Relaxed structures: WO2

The amount of S in WO2 was varied, by putting it in place of one O atom in cells of 24, 12 and 6 atoms. In each cell the atoms and the lattice relaxed.

WO2 (P42/mnm), relaxed in r2SCAN (our DFT code):
{"group": "P4_2/mnm", "cell": {"a": 4.966, "c": 2.673}, "sites": [["O", "4f", 0.2202, 0.7798, 0.5], ["W", "2a", 0, 0, 0]]}

WO2 (P42/mnm), relaxed in r2SCAN+SOC (our DFT code):
{"group": "P4_2/mnm", "cell": {"a": 4.964, "c": 2.677}, "sites": [["O", "4f", 0.2201, 0.7799, 0.5], ["W", "2a", 0, 0, 0]]}

WO2 (P42/mnm), relaxed in HSEsol (our DFT code):
{"group": "P4_2/mnm", "cell": {"a": 4.931, "c": 2.637}, "sites": [["O", "4f", 0.2208, 0.7792, 0.5], ["W", "2a", 0, 0, 0]]}

WO2 (P42/mnm), relaxed in HSE06 (our DFT code):
{"group": "P4_2/mnm", "cell": {"a": 4.958, "c": 2.653}, "sites": [["O", "4f", 0.2208, 0.7792, 0.5], ["W", "2a", 0, 0, 0]]}

S substituting for O in WO2 (P42/mnm), 6.25% S, relaxed in r2SCAN (our DFT code) (doubtful: the cells may differ in a second way, such as a distortion that only some of them made, so their differences needn't come from the stated change):
{"group": "Imm2", "cell": {"a": 6.986, "b": 11.031, "c": 7.145}, "sites": [["O", "2a", 0, 0, 0.6944], ["O", "2b", 0, 0.5, 0.2906], ["O", "2b", 0, 0.5, 0.7153], ["O", "4d", 0, 0.2523, 0.2792], ["O", "4d", 0, 0.2595, 0.7327], ["O", "8e", 0.2153, 0.3721, 0.0128], ["O", "8e", 0.2177, 0.1262, 0.9839], ["S", "2a", 0, 0, 0.2809], ["W", "2a", 0, 0, 0.9668], ["W", "2b", 0, 0.5, 0.0099], ["W", "4d", 0, 0.1453, 0.5082], ["W", "4d", 0, 0.2496, 0.0041], ["W", "4d", 0, 0.3674, 0.5034]]}

S substituting for O in WO2 (P42/mnm), 6.25% S, relaxed in PBEsol (our DFT code) (doubtful: the cells may differ in a second way, such as a distortion that only some of them made, so their differences needn't come from the stated change):
{"group": "Imm2", "cell": {"a": 6.972, "b": 10.981, "c": 7.132}, "sites": [["O", "2a", 0, 0, 0.6945], ["O", "2b", 0, 0.5, 0.29], ["O", "2b", 0, 0.5, 0.717], ["O", "4d", 0, 0.2525, 0.2802], ["O", "4d", 0, 0.2598, 0.7313], ["O", "8e", 0.2156, 0.3725, 0.0123], ["O", "8e", 0.2176, 0.1261, 0.985], ["S", "2a", 0, 0, 0.2801], ["W", "2a", 0, 0, 0.9671], ["W", "2b", 0, 0.5, 0.0084], ["W", "4d", 0, 0.1441, 0.5085], ["W", "4d", 0, 0.2497, 0.0039], ["W", "4d", 0, 0.3691, 0.5029]]}

S substituting for O in WO2 (P42/mnm), 6.25% S, relaxed in r2SCAN+SOC (our DFT code) (doubtful: the cells may differ in a second way, such as a distortion that only some of them made, so their differences needn't come from the stated change):
{"group": "Imm2", "cell": {"a": 6.983, "b": 11.045, "c": 7.142}, "sites": [["O", "2a", 0, 0, 0.6944], ["O", "2b", 0, 0.5, 0.2909], ["O", "2b", 0, 0.5, 0.7147], ["O", "4d", 0, 0.2522, 0.2793], ["O", "4d", 0, 0.2595, 0.7326], ["O", "8e", 0.2153, 0.3722, 0.013], ["O", "8e", 0.2178, 0.1262, 0.9836], ["S", "2a", 0, 0, 0.2811], ["W", "2a", 0, 0, 0.967], ["W", "2b", 0, 0.5, 0.0101], ["W", "4d", 0, 0.1452, 0.5083], ["W", "4d", 0, 0.2495, 0.0041], ["W", "4d", 0, 0.3675, 0.5033]]}

S substituting for O in WO2 (P42/mnm), 6.25% S, relaxed in HSE06 (our DFT code) (doubtful: the cells may differ in a second way, such as a distortion that only some of them made, so their differences needn't come from the stated change):
{"group": "Imm2", "cell": {"a": 6.982, "b": 10.951, "c": 7.135}, "sites": [["O", "2a", 0, 0, 0.6949], ["O", "2b", 0, 0.5, 0.2903], ["O", "2b", 0, 0.5, 0.7144], ["O", "4d", 0, 0.2521, 0.2786], ["O", "4d", 0, 0.2591, 0.7342], ["O", "8e", 0.2158, 0.3717, 0.012], ["O", "8e", 0.2181, 0.1265, 0.9832], ["S", "2a", 0, 0, 0.2811], ["W", "2a", 0, 0, 0.9669], ["W", "2b", 0, 0.5, 0.0111], ["W", "4d", 0, 0.1461, 0.5086], ["W", "4d", 0, 0.2494, 0.0047], ["W", "4d", 0, 0.3665, 0.504]]}

S substituting for O in WO2 (P42/mnm), 6.25% S, relaxed in WC (SIESTA) (doubtful: the cells may differ in a second way, such as a distortion that only some of them made, so their differences needn't come from the stated change):
{"group": "Imm2", "cell": {"a": 6.982, "b": 11.037, "c": 7.145}, "sites": [["O", "2a", 0, 0, 0.6938], ["O", "2b", 0, 0.5, 0.2909], ["O", "2b", 0, 0.5, 0.7161], ["O", "4d", 0, 0.2526, 0.2802], ["O", "4d", 0, 0.2598, 0.7312], ["O", "8e", 0.2154, 0.3727, 0.0122], ["O", "8e", 0.2172, 0.1261, 0.9852], ["S", "2a", 0, 0, 0.2809], ["W", "2a", 0, 0, 0.9673], ["W", "2b", 0, 0.5, 0.0084], ["W", "4d", 0, 0.1443, 0.5083], ["W", "4d", 0, 0.2498, 0.0039], ["W", "4d", 0, 0.3691, 0.503]]}

S substituting for O in WO2 (P42/mnm), 12.5% S, relaxed in r2SCAN (our DFT code) (doubtful: the cells may differ in a second way, such as a distortion that only some of them made, so their differences needn't come from the stated change):
12
Lattice="0 0 5.6225 5.0463 0.1251 2.8113 0.1251 5.0463 2.8113" pbc="T T T"
W 0.018 0.018 2.811
O 1.46 1.46 2.811
W 2.633 2.633 4.026
O 4 1.18 4.187
O 1.18 4 4.187
S 1.468 1.468 5.623
O 3.617 3.617 5.623
W 5.023 5.023 5.623
O 4 1.18 7.058
O 1.18 4 7.058
W 2.633 2.633 7.219
O 3.817 3.817 8.434

S substituting for O in WO2 (P42/mnm), 12.5% S, relaxed in PBEsol (our DFT code) (doubtful: the cells may differ in a second way, such as a distortion that only some of them made, so their differences needn't come from the stated change):
12
Lattice="0 0 5.5893 5.0379 0.1233 2.7946 0.1233 5.0379 2.7946" pbc="T T T"
W 0.024 0.024 2.795
O 1.464 1.464 2.795
W 2.63 2.63 4.018
O 3.985 1.175 4.168
O 1.175 3.985 4.168
S 1.46 1.46 5.589
O 3.611 3.611 5.589
W 5.02 5.02 5.589
O 3.985 1.175 7.01
O 1.175 3.985 7.01
W 2.63 2.63 7.16
O 3.807 3.807 8.384

S substituting for O in WO2 (P42/mnm), 12.5% S, relaxed in r2SCAN+SOC (our DFT code) (doubtful: the cells may differ in a second way, such as a distortion that only some of them made, so their differences needn't come from the stated change):
12
Lattice="0 0 5.629 5.0441 0.1258 2.8145 0.1258 5.0441 2.8145" pbc="T T T"
W 0.02 0.02 2.815
O 1.461 1.461 2.815
W 2.632 2.632 4.031
O 3.997 1.179 4.192
O 1.179 3.997 4.192
S 1.468 1.468 5.629
O 3.616 3.616 5.629
W 5.021 5.021 5.629
O 3.997 1.179 7.066
O 1.179 3.997 7.066
W 2.632 2.632 7.227
O 3.815 3.815 8.444

S substituting for O in WO2 (P42/mnm), 12.5% S, relaxed in HSE06 (our DFT code) (doubtful: the cells may differ in a second way, such as a distortion that only some of them made, so their differences needn't come from the stated change):
12
Lattice="0 0 5.5866 5.0393 0.13 2.7933 0.13 5.0393 2.7933" pbc="T T T"
W 0.004 0.004 2.793
O 1.46 1.46 2.793
W 2.626 2.626 3.993
O 4.008 1.193 4.155
O 1.193 4.008 4.155
S 1.466 1.466 5.587
O 3.615 3.615 5.587
W 5.007 5.007 5.587
O 4.008 1.193 7.019
O 1.193 4.008 7.019
W 2.626 2.626 7.181
O 3.81 3.81 8.38

S substituting for O in WO2 (P42/mnm), 12.5% S, relaxed in WC (SIESTA) (doubtful: the cells may differ in a second way, such as a distortion that only some of them made, so their differences needn't come from the stated change):
12
Lattice="0 0 5.6201 5.0431 0.1242 2.8101 0.1242 5.0431 2.8101" pbc="T T T"
W 0.025 0.025 2.81
O 1.465 1.465 2.81
W 2.633 2.633 4.038
O 3.993 1.176 4.19
O 1.176 3.993 4.19
S 1.464 1.464 5.62
O 3.61 3.61 5.62
W 5.025 5.025 5.62
O 3.993 1.176 7.05
O 1.176 3.993 7.05
W 2.633 2.633 7.202
O 3.81 3.81 8.43

S substituting for O in WO2 (P42/mnm), 25% S, relaxed in r2SCAN (our DFT code):
6
Lattice="0 0 2.8153 5.189 0.257 0 0.257 5.189 0" pbc="T T T"
S 1.527 1.527 0
O 3.935 3.935 0
W 5.357 5.357 0
O 4.103 1.307 1.408
W 2.832 2.832 1.408
O 1.307 4.103 1.408

S substituting for O in WO2 (P42/mnm), 25% S, relaxed in PBEsol (our DFT code):
6
Lattice="0 0 2.7969 5.179 0.2552 0 0.2552 5.179 0" pbc="T T T"
S 1.523 1.523 0
O 3.927 3.927 0
W 5.346 5.346 0
O 4.094 1.302 1.398
W 2.828 2.828 1.398
O 1.302 4.094 1.398

S substituting for O in WO2 (P42/mnm), 25% S, relaxed in WC (GPAW):
6
Lattice="0 0 2.8064 5.1809 0.2573 0 0.2573 5.1809 0" pbc="T T T"
S 1.525 1.525 0
O 3.929 3.929 0
W 5.349 5.349 0
O 4.098 1.303 1.403
W 2.83 2.83 1.403
O 1.303 4.098 1.403

S substituting for O in WO2 (P42/mnm), 25% S, relaxed in r2SCAN+SOC (our DFT code):
6
Lattice="0 0 2.8204 5.1868 0.2583 0 0.2583 5.1868 0" pbc="T T T"
S 1.529 1.529 0
O 3.934 3.934 0
W 5.356 5.356 0
O 4.102 1.305 1.41
W 2.832 2.832 1.41
O 1.305 4.102 1.41

S substituting for O in WO2 (P42/mnm), 25% S, relaxed in HSEsol (our DFT code):
6
Lattice="0 0 2.7681 5.1536 0.2543 0 0.2543 5.1536 0" pbc="T T T"
S 1.511 1.511 0
O 3.909 3.909 0
W 5.325 5.325 0
O 4.062 1.302 1.384
W 2.82 2.82 1.384
O 1.302 4.062 1.384

S substituting for O in WO2 (P42/mnm), 25% S, relaxed in HSE06 (our DFT code):
6
Lattice="0 0 2.7872 5.1818 0.2558 0 0.2558 5.1818 0" pbc="T T T"
S 1.521 1.521 0
O 3.93 3.93 0
W 5.352 5.352 0
O 4.086 1.31 1.394
W 2.833 2.833 1.394
O 1.31 4.086 1.394
